Relaxed structures: PdPtSe2S2

A uniaxial stress strained a sheet of PdPtSe2S2 along a shortest lattice vector. Positive strain is tensile. The atoms and the rest of the lattice relaxed, so that the only stress is the imposed one.

A sheet of PdPtSe2S2, relaxed in PBEsol (VASP):
6
Lattice="5.5142 -0.0012 0 -0.0775 5.6178 0 0 0 14.6308" pbc="T T F"
Se 3.337 0.637 6.489
S 4.87 3.469 6.731
Pt 0 0 7.315
Pd 2.718 2.808 7.315
S 0.566 2.148 7.9
Se 2.099 4.98 8.142

A sheet of PdPtSe2S2, +0.75% uniaxial strain along a shortest lattice vector, relaxed in PBEsol (VASP):
6
Lattice="5.5547 -0.0013 0 -0.0782 5.6163 0 0 0 14.6308" pbc="T T F"
Se 3.371 0.637 6.498
S 4.899 3.468 6.741
Pt 0 0 7.315
Pd 2.738 2.808 7.315
S 0.577 2.147 7.89
Se 2.105 4.978 8.132

A sheet of PdPtSe2S2, +1.5% uniaxial strain along a shortest lattice vector, relaxed in PBEsol (VASP):
6
Lattice="5.5961 -0.0015 0 -0.079 5.6146 0 0 0 14.6308" pbc="T T F"
Se 3.406 0.637 6.508
S 4.929 3.466 6.75
Pt 0 0 7.315
Pd 2.759 2.807 7.315
S 0.588 2.147 7.88
Se 2.111 4.976 8.123

A sheet of PdPtSe2S2, +2.25% uniaxial strain along a shortest lattice vector, relaxed in PBEsol (VASP):
6
Lattice="5.6374 -0.002 0 -0.08 5.6125 0 0 0 14.6308" pbc="T T F"
Se 3.44 0.636 6.518
S 4.959 3.464 6.76
Pt 0 0 7.315
Pd 2.779 2.805 7.315
S 0.599 2.146 7.871
Se 2.117 4.974 8.113

A sheet of PdPtSe2S2, +2.25% uniaxial strain along a shortest lattice vector, other dimensions held, relaxed in PBEsol (VASP):
6
Lattice="5.6374 -0.001 0 -0.0791 5.6171 0 0 0 14.6308" pbc="T T F"
Se 3.44 0.638 6.519
S 4.959 3.469 6.761
Pt 0 0 7.315
Pd 2.779 2.808 7.315
S 0.599 2.147 7.87
Se 2.118 4.978 8.112
